Relaxed structures: Hf3ZrO8

Films of Hf3ZrO8 with (010) faces were cut to different thicknesses. Each has the bulk's composition, and bare surfaces. Indices refer to the conventional cell of the ordered crystal (Immm). On the tetragonal axes of the simpler crystal in which Zr and Hf aren't told apart, (010) is of the type {110}. The in-plane lattice was held at the bulk's, and all atoms relaxed.

The (010) surface of Hf3ZrO8 (Immm), 3.4 Å film, relaxed in PBE (VASP):
12
Lattice="6.8909 0 0 0 6.4702 0 0 0 15.6896" pbc="T T F"
O 0 1.629 6.56
O 0 4.841 6.56
Zr 0 0 7.845
O 2.21 0 7.845
O 4.681 0 7.845
Hf 3.445 1.618 7.845
Hf 0 3.235 7.845
O 2.196 3.235 7.845
O 4.694 3.235 7.845
Hf 3.445 4.852 7.845
O 0 1.629 9.13
O 0 4.841 9.13

The (010) surface of Hf3ZrO8 (Immm), 6.9 Å film, relaxed in PBE (VASP):
24
Lattice="6.8909 0 0 0 6.4702 0 0 0 19.1313" pbc="T T F"
O 0 1.635 6.381
O 0 4.835 6.381
Zr 0 0 7.465
Hf 0 3.235 7.525
O 2.156 0 7.751
O 4.735 0 7.751
O 2.144 3.235 7.763
O 4.747 3.235 7.763
Hf 3.445 1.616 8.124
Hf 3.445 4.854 8.124
O 0 1.638 9.088
O 0 4.832 9.088
O 3.445 1.597 10.043
O 3.445 4.873 10.043
Hf 0 1.619 11.007
Hf 0 4.852 11.007
O 1.301 0 11.369
O 5.59 0 11.369
O 1.29 3.235 11.38
O 5.601 3.235 11.38
Hf 3.445 0 11.606
Zr 3.445 3.235 11.666
O 3.445 1.6 12.751
O 3.445 4.87 12.751

The (010) surface of Hf3ZrO8 (Immm), 10.3 Å film, relaxed in PBE (VASP):
36
Lattice="6.8909 0 0 0 6.4702 0 0 0 22.573" pbc="T T F"
O 0 1.632 6.54
O 0 4.838 6.54
Zr 0 0 7.651
O 2.185 0 7.682
O 4.706 0 7.682
Hf 0 3.235 7.713
O 2.171 3.235 7.702
O 4.72 3.235 7.702
Hf 3.445 1.616 7.96
Hf 3.445 4.854 7.96
O 0 1.642 9.22
O 0 4.828 9.22
O 3.445 1.597 9.933
O 3.445 4.873 9.933
O 1.385 0 11.286
Hf 3.445 0 11.286
O 5.506 0 11.286
Hf 0 1.614 11.286
O 1.384 3.235 11.286
Zr 3.445 3.235 11.286
O 5.507 3.235 11.286
Hf 0 4.856 11.286
O 3.445 1.597 12.64
O 3.445 4.873 12.64
O 0 1.642 13.353
O 0 4.828 13.353
Hf 3.445 1.616 14.613
Hf 3.445 4.854 14.613
Zr 0 0 14.922
O 2.185 0 14.891
O 4.706 0 14.891
Hf 0 3.235 14.86
O 2.171 3.235 14.871
O 4.72 3.235 14.871
O 0 1.632 16.033
O 0 4.838 16.033
